MgCdZnSeS2 (C2)

This crystal was built from MgCdZnS3 (Imm2; itself made from ZnS by substitution) by replacing 33.3% of the S by Se in an ordered pattern.

How was it computed?
PBEsol: plane-wave DFT (VASP), gave the structure
HSE06: hybrid DFT (VASP), at the PBEsol geometry
PET-OMat-S: machine-learned potential, relaxed for itself

Computing times, on virtual CPUs of a shared Intel Xeon server
Method | k-points | One run
PBEsol (VASP) | 4×4×4 | not given
r2SCAN (GPAW) | 4×4×4 | 4 min on 8 CPUs
SOGGA11-X (VASP) | 2×3×3 | not given
HSE06 (VASP) | 2×3×3 | not given
PET-OMat-S | n/a | under 1 s on 1 CPU
One run is the wall time to compute the 12-atom cell from scratch, at fixed geometry with those k-points, plus any analysis of its bands, orbitals and charges, which differs between methods.

The formation energy's elemental references include the S8 molecule.

Where are the atoms?
The crystal is monoclinic, C2 (No. 5), with a = 5.688 Å, b = 17.171 Å, c = 5.690 Å, β = 90.1°. Its sites are Mg 4c (0.242, 0.5752, 0.239); S 2a (0, 0.9932, 0), 2b (0, 0.4949, 1/2), 2b (0, 0.8455, 1/2), 2a (0, 0.6612, 0); Se 2a (0, 0.3459, 0), 2b (0, 0.1599, 1/2); Zn 4c (0.258, 0.4216, 0.739); Cd 4c (0.262, 0.2529, 0.250).

What does the calculation predict?
Property | PBEsol | HSE06 | PET-OMat-S
Band gap (eV) | 1.61 | 2.82 | n/a
Formation energy (eV/atom) | −0.890 | n/a | −0.915
Volume per atom (Å³) | 23.16 | n/a | 24.20
Mean static permittivity | 8.8 | n/a | n/a
Bulk modulus (GPa) | 62 | n/a | 54

In PBEsol the gap is direct in this ordered cell; the valence edge is mainly S p and Se p; the conduction edge is mainly S s, Zn s and Cd s. SOGGA11-X typically makes a semiconductor's gap 1.6 eV too wide. The hybrid SOGGA11-X in the program VASP disagrees on the band gap, giving 4.60 eV.

What is known of its stability?
At 0 K, PBEsol finds no imaginary vibration at the zone centre.